Relaxed structures: KLaTi2O6

The K and La atoms of KLaTi2O6 were arranged in different patterns on the sites that they share. All patterns used one cell of 20 atoms with 4 of these sites, and the atoms and the lattice relaxed.

KLaTi2O6 (P4/mmm), relaxed in PBE (VASP):
{"group": "P4/mmm", "cell": {"a": 5.587, "c": 3.914}, "sites": [["K", "1d", 0.5, 0.5, 0.5], ["La", "1b", 0, 0, 0.5], ["O", "2e", 0, 0.5, 0.5], ["O", "4j", 0.2359, 0.2359, 0], ["Ti", "2f", 0, 0.5, 0]]}
